Orthorhombic K2FeGaAs2 from first principles

The starting structure is that of K2LiGaAs2 (Cmce), with Li replaced by Fe.

Method
VASP relaxed the atoms and the lattice in PBE, with PBE PAW potentials (K_sv, Fe_pv, Ga_d, As), a 520 eV cutoff, Gaussian smearing of 0.1 eV and 3×3×5 k-points along the computed cell's own vectors. The spins are collinear and spin–orbit coupling is left out, so no moment has an orbital part. An atom's moment is the part within a sphere round it, so the atoms' moments needn't add up to the cell's. In a test, such moments on V to Ni lay typically 0.2 to 0.4 μB from measured ordered moments. In a test, a search of spin orders like the one below ended with antiparallel spins for three in four known antiferromagnets, and with parallel ones for seven in eight ferromagnets.

Computing times, on virtual CPUs of a shared Intel Xeon server
Method | k-points | Work | Runs | Total CPU time
PBE (VASP) | 3×3×5 | 1 cell of 24 atoms, relaxed | 21 | 30 h
A total includes any relaxation, mostly from another method's geometry, and further runs for band edges, spin states, other properties or references, whose cells and meshes can differ.

The atoms moved far, or the cell changed much in shape, as it relaxed. So its bonds may not be those of the starting structure. The PBE formation energy is against the pure elements, each relaxed by the same method, and has no fitted corrections. In a test on known compounds, such values lay typically 0.05 eV per atom from measured enthalpies, and over 0.18 in one case of ten. It doesn't show whether the crystal is stable against other compounds.

Structure
The crystal is orthorhombic (Cmce). Its 24-atom cell in extended XYZ format, in Å:
24
Lattice="5.8595 -10.9148 0 5.8595 10.9148 0 0 0 5.698" pbc="T T T"
K 2.93 3.218 4.273
K 5.859 -3.233 4.303
K 5.859 3.233 1.395
K 8.789 3.218 4.273
K 2.93 -3.218 1.424
K 8.789 -3.218 1.424
K 5.859 -7.682 1.454
K 5.859 7.682 4.244
Fe 1.296 0 2.849
Fe 10.423 0 2.849
Fe 4.564 0 0
Fe 7.155 0 0
Ga 10.196 0 0
Ga 4.336 0 2.849
Ga 7.383 0 2.849
Ga 1.523 0 0
As 8.789 -1.521 4.273
As 5.859 9.374 1.409
As 5.859 1.541 4.258
As 5.859 -1.541 1.44
As 8.789 1.521 1.424
As 2.93 1.521 1.424
As 2.93 -1.521 4.273
As 5.859 -9.374 4.289

Spin moments in μB, in the same order of atoms:
PBE: 0.00 0.00 0.00 0.00 0.00 0.00 0.00 0.00 2.75 2.75 −2.75 −2.75 0.00 0.00 0.00 0.00 0.00 0.03 −0.03 −0.03 0.00 0.00 0.00 0.03

Results
Net spin moment of the 24-atom cell: PBE gives 0.00 μB
Formation energy: PBE gives −0.246 eV/atom
Volume: PBE gives 30.37 Å³ per atom

In PBE the state given has antiparallel spins that cancel, and no gap or one of under 0.1 eV. Its spins started with sizes of 3 μB on Fe. The crystal was first relaxed from a start with parallel spins, and two other patterns of signs were then tried at that geometry. The lower lay 57 meV per atom of Fe below the first state, so it was relaxed in its turn and is the one given. The first had parallel spins, with a net moment of 11.67 μB for this cell. An order that wasn't tried may lie lower. The relaxation kept the symmetry of the atoms and their starting spins. Any distortions of under 0.02 Å were then averaged out.